Relaxed structures: WSSe

In WSSe, a fraction x of the W atoms was replaced by Mo. Every composition used one cell of 12 atoms with 4 of these sites, and the atoms and the lattice relaxed.

WSSe (Pnnm), relaxed in HSE06+D3 (VASP):
{"group": "Pnnm", "cell": {"a": 5.535, "b": 12.93, "c": 3.204}, "sites": [["S", "4g", 0.1778, 0.1329, 0], ["Se", "4g", 0.1792, 0.3822, 0], ["W", "4g", 0.1551, 0.75, 0]]}

WSSe (Pnnm), relaxed in rev-vdW-DF2 (VASP):
{"group": "Pnnm", "cell": {"a": 5.59, "b": 12.822, "c": 3.236}, "sites": [["S", "4g", 0.1783, 0.1305, 0], ["Se", "4g", 0.1803, 0.3853, 0], ["W", "4g", 0.1543, 0.7498, 0]]}

MoW3S4Se4 (Pm), relaxed in HSE06+D3 (VASP):
{"group": "Pm", "cell": {"a": 5.534, "b": 3.203, "c": 12.904, "beta": 90.06}, "sites": [["Mo", "1a", 0.1572, 0, 0.7502], ["S", "1a", 0.1764, 0, 0.1325], ["S", "1a", 0.8234, 0, 0.867], ["S", "1b", 0.3233, 0.5, 0.6333], ["S", "1b", 0.677, 0.5, 0.3671], ["Se", "1a", 0.1784, 0, 0.3823], ["Se", "1a", 0.8222, 0, 0.6182], ["Se", "1b", 0.3217, 0.5, 0.8821], ["Se", "1b", 0.6777, 0.5, 0.1174], ["W", "1a", 0.8438, 0, 0.2498], ["W", "1b", 0.3438, 0.5, 0.2498], ["W", "1b", 0.6552, 0.5, 0.7502]]}

MoW3S4Se4 (Pm), relaxed in rev-vdW-DF2 (VASP):
{"group": "Pm", "cell": {"a": 5.59, "b": 3.236, "c": 12.801, "beta": 90.05}, "sites": [["Mo", "1a", 0.1554, 0, 0.7498], ["S", "1a", 0.1779, 0, 0.1303], ["S", "1a", 0.8218, 0, 0.8693], ["S", "1b", 0.322, 0.5, 0.6307], ["S", "1b", 0.6784, 0.5, 0.3697], ["Se", "1a", 0.1804, 0, 0.3856], ["Se", "1a", 0.82, 0, 0.6149], ["Se", "1b", 0.3197, 0.5, 0.8852], ["Se", "1b", 0.6798, 0.5, 0.1144], ["W", "1a", 0.8456, 0, 0.2502], ["W", "1b", 0.3455, 0.5, 0.2498], ["W", "1b", 0.6534, 0.5, 0.7502]]}

MoW3S4Se4 (Pm), relaxed in r2SCAN+D3(BJ) (VASP):
{"group": "Pm", "cell": {"a": 5.588, "b": 3.234, "c": 12.788, "beta": 90.03}, "sites": [["Mo", "1a", 0.1561, 0, 0.7499], ["S", "1a", 0.1775, 0, 0.1315], ["S", "1a", 0.8219, 0, 0.8681], ["S", "1b", 0.3228, 0.5, 0.6317], ["S", "1b", 0.6779, 0.5, 0.3685], ["Se", "1a", 0.1796, 0, 0.384], ["Se", "1a", 0.8205, 0, 0.6165], ["Se", "1b", 0.3207, 0.5, 0.8838], ["Se", "1b", 0.6792, 0.5, 0.116], ["W", "1a", 0.845, 0, 0.2501], ["W", "1b", 0.345, 0.5, 0.2499], ["W", "1b", 0.6538, 0.5, 0.7501]]}

MoWS2Se2 (P2/m), relaxed in rev-vdW-DF2 (VASP) (doubtful: two programs disagree under rev-vdW-DF2):
{"group": "P2/m", "cell": {"a": 5.59, "b": 3.236, "c": 12.781, "beta": 90.1}, "sites": [["Mo", "2m", 0.1556, 0, 0.7498], ["S", "2m", 0.1778, 0, 0.1305], ["S", "2n", 0.3219, 0.5, 0.6305], ["Se", "2m", 0.1801, 0, 0.3853], ["Se", "2n", 0.3202, 0.5, 0.8854], ["W", "2n", 0.3464, 0.5, 0.2498]]}

MoWS2Se2 (P2/m), relaxed in r2SCAN+D3(BJ) (VASP) (doubtful: two programs disagree under rev-vdW-DF2):
{"group": "P2/m", "cell": {"a": 5.591, "b": 3.235, "c": 12.769, "beta": 90.06}, "sites": [["Mo", "2m", 0.156, 0, 0.7499], ["S", "2m", 0.1781, 0, 0.1318], ["S", "2n", 0.3226, 0.5, 0.6316], ["Se", "2m", 0.1797, 0, 0.3837], ["Se", "2n", 0.3208, 0.5, 0.884], ["W", "2n", 0.3462, 0.5, 0.2499]]}

MoSSe (Pnnm), relaxed in rev-vdW-DF2 (VASP) (doubtful: two programs disagree under rev-vdW-DF2):
{"group": "Pnnm", "cell": {"a": 5.587, "b": 12.742, "c": 3.234}, "sites": [["Mo", "4g", 0.155, 0.7498, 0], ["S", "4g", 0.1775, 0.1304, 0], ["Se", "4g", 0.1796, 0.3854, 0]]}
